Relaxed structures: CsPbBr3

A uniaxial stress strained CsPbBr3 along [110]. Positive strain is tensile. The atoms and the rest of the lattice relaxed, so that the only stress is the imposed one.

CsPbBr3 (Pm-3m), -3% uniaxial strain along [110], relaxed in PBEsol (GPAW):
{"group": "Cmmm", "cell": {"a": 8.043, "b": 8.479, "c": 5.869}, "sites": [["Br", "2b", 0, 0.5, 0], ["Br", "4f", 0.25, 0.25, 0.5], ["Cs", "2a", 0, 0, 0], ["Pb", "2c", 0, 0.5, 0.5]]}

CsPbBr3 (Pm-3m), -1.5% uniaxial strain along [110], relaxed in PBEsol (GPAW):
{"group": "Cmmm", "cell": {"a": 8.167, "b": 8.385, "c": 5.866}, "sites": [["Br", "2b", 0, 0.5, 0], ["Br", "4f", 0.25, 0.25, 0.5], ["Cs", "2a", 0, 0, 0], ["Pb", "2c", 0, 0.5, 0.5]]}

CsPbBr3 (Pm-3m), +3% uniaxial strain along [110], relaxed in PBEsol (GPAW):
{"group": "Cmmm", "cell": {"a": 8.11, "b": 8.54, "c": 5.858}, "sites": [["Br", "2b", 0, 0.5, 0], ["Br", "4f", 0.25, 0.25, 0.5], ["Cs", "2a", 0, 0, 0], ["Pb", "2c", 0, 0.5, 0.5]]}

CsPbBr3 (Pm-3m), +3% uniaxial strain along [110], other dimensions held, relaxed in PBEsol (GPAW):
{"group": "Cmmm", "cell": {"a": 8.291, "b": 8.54, "c": 5.863}, "sites": [["Br", "2b", 0, 0.5, 0], ["Br", "4f", 0.25, 0.25, 0.5], ["Cs", "2a", 0, 0, 0], ["Pb", "2c", 0, 0.5, 0.5]]}
